TaNbW6 (P4/mmm)

The starting structure is a calculated one from the Open Quantum Materials Database.

Method
Structure relaxed by r2SCAN in our DFT code. Relaxed separately: PBEsol (our DFT code) and the machine-learned potential MACE-MPA-0.

Computing times, on virtual CPUs of a shared AMD EPYC server
Method | k-points | One run
r2SCAN (our DFT code) | 9×9×6 | 49 s on 1 CPU
PBEsol (our DFT code) | 9×9×6 | 36 s on 1 CPU
mBEEF (VASP) | 9×9×6 | not given
LAK (VASP) | 9×9×6 | not given
HSE06 (our DFT code) | 7×7×5 | 47 s on 6 CPUs
MACE-MPA-0 | n/a | under 1 s on 1 CPU
PBEsol+DMFT (w2dynamics) | 10×10×6 | not given
One run is the wall time to compute the 8-atom cell from scratch, at fixed geometry with those k-points, plus any analysis of its bands, orbitals and charges, which differs between methods. DMFT's k-points and times are for primitive cells, which can have fewer atoms, and one run covers its bands and all the iterations of its loop.

The resistivity is only the part that phonons cause in a perfect, ordered crystal, by the Boltzmann equation with harmonic phonons and no thermal expansion. In tests, half of 74 compounds measured 1.1 to 2 times r2SCAN's value, or 1.2 to 2.1 times PBEsol's, in part from their defects. A quarter measured more, carbides often several times as much, and a few about a third less than was computed. Spin-orbit coupling is left out, and can matter with Ta or W: in tests with Ta, W, Re, Ir and Pt, leaving it out put the resistivity 4 to 36% low. The mean over directions is the inverse of the mean conductivity, and is near a polycrystal's value.

Properties
Method | Formation energy (eV/atom) | Volume per atom (Å³) | Resistivity from phonons at 300 K (mean over directions), in μΩ cm | Bulk modulus (GPa)
r2SCAN | −0.077 | 16.30 | 5.09 | n/a
PBEsol | −0.082 | 16.05 | 4.91 | 292
MACE-MPA-0 | −0.070 | 16.53 | n/a | 348

It has no band gap in r2SCAN, and the states at the Fermi level are mainly W d. It has none in HSE06 either. Dynamical mean-field theory (PBEsol+DMFT in w2dynamics; U = 3 eV and J = 0.48 eV on Nb d) describes the paramagnet at 600 K. Such results depend on U and J. The paramagnet is a Fermi liquid. It has a mass enhancement of 1.0 and no large unscreened d moment.

Stability
At 0 K, r2SCAN finds no imaginary vibration in a supercell of 144 atoms.

Structure
The crystal is tetragonal (P4/mmm). Its primitive cell in POSCAR format:
TaNbW6
1.0
4.5174 0 0
0 4.5174 0
0 0 6.3912
Nb Ta W
1 1 6
Direct
0.5 0.5 0.5
0 0 0
0 0 0.5
0.5 0.5 0
0 0.5 0.2504
0 0.5 0.7496
0.5 0 0.2504
0.5 0 0.7496